Relaxed structures: Ni3Ga4

Films of Ni3Ga4 with (001) faces were cut to different thicknesses. Each has the bulk's composition, and bare surfaces. The in-plane lattice was held at the bulk's, and all atoms relaxed.

The (001) surface of Ni3Ga4 (C2/m), 4.6 Å film, relaxed in PBE (VASP):
7
Lattice="3.8471 0 0 -1.9236 5.8057 0 0 0 16.05" pbc="T T F"
Ga 0 0.569 6.459
Ni 1.924 1.931 7.188
Ga 0 3.316 7.238
Ni 1.924 4.455 8.025
Ga 0 5.594 8.812
Ni 0 1.174 8.862
Ga 1.924 2.536 9.591

The (001) surface of Ni3Ga4 (C2/m), 9.3 Å film, relaxed in PBE (VASP):
14
Lattice="3.8471 0 0 -1.9236 5.8057 0 0 0 20.6798" pbc="T T F"
Ni 1.924 2.41 6.569
Ga 0 3.867 6.694
Ga 0 0.907 6.995
Ni 1.924 4.495 7.95
Ga 1.924 2.196 8.939
Ga 0 4.94 9.441
Ni 0 0.677 9.534
Ni 1.924 1.077 11.146
Ga 0 2.62 11.239
Ga 1.924 5.364 11.741
Ni 1.924 3.064 12.73
Ga 1.924 0.847 13.685
Ga 0 3.692 13.986
Ni 1.924 5.15 14.111

The (001) surface of Ni3Ga4 (C2/m), 13.9 Å film, relaxed in PBE (VASP):
21
Lattice="3.8471 0 0 -1.9236 5.8057 0 0 0 25.3097" pbc="T T F"
Ni 1.924 2.391 6.551
Ga 0 3.843 6.69
Ga 0 0.895 6.983
Ni 1.924 4.481 7.931
Ga 1.924 2.182 8.92
Ga 0 4.975 9.395
Ni 0 0.672 9.532
Ni 1.924 1.087 11.135
Ga 0 2.631 11.224
Ga 1.924 5.353 11.739
Ni 1.924 3.105 12.655
Ga 1.924 0.856 13.571
Ga 0 3.578 14.086
Ni 1.924 5.122 14.175
Ni 0 5.537 15.778
Ga 0 1.234 15.914
Ga 1.924 4.027 16.39
Ni 1.924 1.728 17.379
Ga 0 5.314 18.327
Ga 0 2.366 18.62
Ni 1.924 3.818 18.758
